Crystal record: SbTeS (C2/m)

This crystal was modelled from BiTeS (C2/m) by replacing Bi by Sb.

The geometry is from PBEsol (our DFT code, 420 eV cutoff) under symmetry constraints. Single-point runs followed with the hybrid TPSSh (VASP). Values from the machine-learned potential PET-OMAD-S follow a separate relaxation.

Computing times, on virtual CPUs of a shared AMD EPYC server
Method | k-points | One run
PBEsol (our DFT code) | 6×6×4 | 31 s on 1 CPU
TPSSh (VASP) | 3×3×3 | not given
PET-OMAD-S | n/a | under 1 s on 1 CPU
One run is the wall time to compute the 6-atom cell from scratch, at fixed geometry with those k-points, plus any analysis of its bands, orbitals and charges, which differs between methods.

The cell's proportions changed by 32% as it relaxed. The TPSSh k-mesh misses a band edge, which was reached by a step of 0.11 eV along the PBEsol bands. Spin-orbit coupling is left out of the properties listed below, though the crystal holds Sb and Te. The formation energy's elemental references include the S8 molecule. TPSSh is a global hybrid on the meta-GGA TPSS.

The crystal is monoclinic (C2/m). Its primitive cell in JSON:
{"lattice_angstrom": [[-2.0567, -1.9319, 7.8713], [2.0567, -1.9319, 7.8713], [0.0, 5.8154, -0.8079]], "species": ["S", "S", "Te", "Te", "Sb", "Sb"], "fractional": [[0.2155, 0.2155, 0.6974], [0.7845, 0.7845, 0.3026], [0.473, 0.473, 0.7453], [0.527, 0.527, 0.2547], [0.1642, 0.1642, 0.2481], [0.8358, 0.8358, 0.7519]]}

At 0 K, PBEsol finds almost no stiffness against one strain.

Method | Band gap (eV) | Formation energy (eV/atom) | Volume per atom (Å³) | Bulk modulus (GPa)
PBEsol | 0.33 | −0.145 | 30.31 | n/a
TPSSh | 0.90 | n/a | n/a | n/a
PET-OMAD-S | n/a | −0.169 | 27.27 | 27

In PBEsol the gap is indirect; the valence edge is mainly Te p; the conduction edge is mainly Te p and Sb p. Local-orbital LDA in the program SIESTA has no result, as it relaxes the crystal to another structure. Local-orbital PBEsol in the program CP2K has no result, as it relaxes the crystal to another structure.